Relaxed structures: PbGe2F6

In PbGe2F6, every F atom was replaced by Cl or Br. Each began in the structure of PbGe2F6, and the atoms and the lattice relaxed within its symmetry.

PbGe2F6 (C2/m), relaxed in LDA (SIESTA):
{"group": "C2/m", "cell": {"a": 9.912, "b": 6.74, "c": 4.267, "beta": 99.96}, "sites": [["F", "4i", 0.1415, 0, 0.5665], ["F", "8j", 0.1425, 0.3026, 0.1356], ["Ge", "4i", 0.1617, 0.5, 0.4523], ["Pb", "2a", 0, 0, 0]]}

PbGe2Cl6 (C2/m), unstable to distortion according to a learned potential, relaxed in PBEsol (our DFT code) (doubtful: two programs disagree under PBEsol):
{"group": "C2/m", "cell": {"a": 12.917, "b": 7.532, "c": 6.858, "beta": 107.26}, "sites": [["Cl", "4i", 0.1475, 0, 0.7578], ["Cl", "8j", 0.1264, 0.2772, 0.2476], ["Ge", "4i", 0.1691, 0.5, 0.0461], ["Pb", "2a", 0, 0, 0]]}

PbGe2Br6 (C2/m), relaxed in PBEsol (our DFT code) (doubtful: two programs disagree under PBEsol):
{"group": "C2/m", "cell": {"a": 14.535, "b": 8.087, "c": 6.901, "beta": 105.65}, "sites": [["Br", "4i", 0.1163, 0, 0.6984], ["Br", "8j", 0.1644, 0.2292, 0.1808], ["Ge", "4i", 0.2492, 0.5, 0.9865], ["Pb", "2a", 0, 0, 0]]}

PbGe2Br6 (C2/m), relaxed in LDA (SIESTA) (doubtful: it relaxed to a cell whose proportions differ from the given one's by over 8%):
{"group": "C2/m", "cell": {"a": 14.343, "b": 7.604, "c": 6.139, "beta": 107.57}, "sites": [["Br", "4i", 0.1176, 0, 0.672], ["Br", "8j", 0.1631, 0.2533, 0.2107], ["Ge", "4i", 0.2321, 0.5, 0.9773], ["Pb", "2a", 0, 0, 0]]}
